Relaxed structures: LaPtBN

Films of LaPtBN with (100) faces were cut to different thicknesses. Each has the bulk's composition, and bare surfaces. Indices refer to the conventional cell of the ordered crystal (P4/nmm). The in-plane lattice was held at the bulk's, and all atoms relaxed.

The (100) surface of LaPtBN (P4/nmm), 3.8 Å film, relaxed in r2SCAN:
8
Lattice="3.8363 0 0 0 7.8681 0 0 0 14.9024" pbc="T T F"
La 1.918 2.626 6.549
B 1.918 6.444 6.526
Pt 0 7.423 6.561
N 1.918 5.064 6.945
N 0 2.804 7.958
Pt 1.918 0.445 8.342
B 0 1.424 8.377
La 0 5.242 8.353

The (100) surface of LaPtBN (P4/nmm), 3.8 Å film, relaxed in PBEsol:
8
Lattice="3.8047 0 0 0 7.8106 0 0 0 14.9024" pbc="T T F"
La 1.902 2.619 6.549
B 1.902 6.435 6.572
Pt 0 7.419 6.567
N 1.902 5.033 6.938
N 0 2.778 7.964
Pt 1.902 0.392 8.335
B 0 1.375 8.33
La 0 5.192 8.353

The (100) surface of LaPtBN (P4/nmm), 5.7 Å film, relaxed in r2SCAN:
12
Lattice="3.8363 0 0 0 7.8681 0 0 0 16.8048" pbc="T T F"
B 1.918 6.478 6.359
Pt 0 7.604 6.511
La 1.918 2.73 6.55
N 1.918 5.118 6.642
Pt 1.918 0.36 8.402
B 0 1.344 8.402
N 0 2.796 8.402
La 0 5.349 8.402
N 1.918 5.118 10.163
La 1.918 2.73 10.255
Pt 0 7.604 10.294
B 1.918 6.478 10.446

The (100) surface of LaPtBN (P4/nmm), 5.7 Å film, relaxed in PBEsol:
12
Lattice="3.8047 0 0 0 7.8106 0 0 0 16.8048" pbc="T T F"
B 1.902 6.458 6.415
Pt 0 7.58 6.53
La 1.902 2.709 6.587
N 1.902 5.083 6.658
Pt 1.902 0.296 8.402
B 0 1.301 8.402
N 0 2.764 8.402
La 0 5.293 8.402
N 1.902 5.083 10.147
La 1.902 2.709 10.218
Pt 0 7.58 10.275
B 1.902 6.458 10.39

The (100) surface of LaPtBN (P4/nmm), 7.6 Å film, relaxed in r2SCAN:
16
Lattice="3.8363 0 0 0 7.8681 0 0 0 18.7073" pbc="T T F"
B 1.918 6.425 6.371
La 1.918 2.638 6.533
Pt 0 7.537 6.503
N 1.918 5.063 6.731
N 0 2.718 8.144
B 0 1.261 8.262
Pt 1.918 0.226 8.402
La 0 5.265 8.361
La 1.918 2.603 10.346
Pt 0 7.642 10.305
B 1.918 6.607 10.445
N 1.918 5.15 10.563
N 0 2.805 11.977
Pt 1.918 0.332 12.204
La 0 5.23 12.174
B 0 1.443 12.336

The (100) surface of LaPtBN (P4/nmm), 7.6 Å film, relaxed in PBEsol:
16
Lattice="3.8047 0 0 0 7.8106 0 0 0 18.7073" pbc="T T F"
B 1.902 6.402 6.445
Pt 0 7.503 6.527
La 1.902 2.628 6.569
N 1.902 5.023 6.756
N 0 2.696 8.181
B 0 1.235 8.293
Pt 1.902 0.174 8.409
La 0 5.21 8.399
La 1.902 2.6 10.308
Pt 0 7.637 10.298
B 1.902 6.576 10.415
N 1.902 5.115 10.526
N 0 2.788 11.951
La 0 5.183 12.138
Pt 1.902 0.307 12.18
B 0 1.408 12.262

The (100) surface of LaPtBN (P4/nmm), 9.5 Å film, relaxed in r2SCAN:
20
Lattice="3.8363 0 0 0 7.8681 0 0 0 20.6097" pbc="T T F"
B 1.918 6.45 6.308
La 1.918 2.689 6.526
Pt 0 7.589 6.499
N 1.918 5.092 6.639
N 0 2.757 8.193
B 0 1.297 8.263
La 0 5.308 8.346
Pt 1.918 0.259 8.399
La 1.918 2.684 10.305
N 1.918 5.195 10.305
B 1.918 6.626 10.305
Pt 0 7.798 10.305
Pt 1.918 0.259 12.211
B 0 1.297 12.347
La 0 5.308 12.264
N 0 2.757 12.416
N 1.918 5.092 13.971
La 1.918 2.689 14.083
Pt 0 7.589 14.111
B 1.918 6.45 14.301

The (100) surface of LaPtBN (P4/nmm), 9.5 Å film, relaxed in PBEsol:
20
Lattice="3.8047 0 0 0 7.8106 0 0 0 20.6097" pbc="T T F"
B 1.902 6.432 6.398
Pt 0 7.558 6.53
La 1.902 2.676 6.578
N 1.902 5.055 6.683
N 0 2.737 8.232
B 0 1.272 8.297
Pt 1.902 0.211 8.41
La 0 5.256 8.379
La 1.902 2.667 10.305
N 1.902 5.146 10.305
B 1.902 6.582 10.305
Pt 0 7.769 10.305
Pt 1.902 0.211 12.199
La 0 5.256 12.231
B 0 1.272 12.312
N 0 2.737 12.378
N 1.902 5.055 13.927
La 1.902 2.676 14.032
Pt 0 7.558 14.08
B 1.902 6.432 14.212
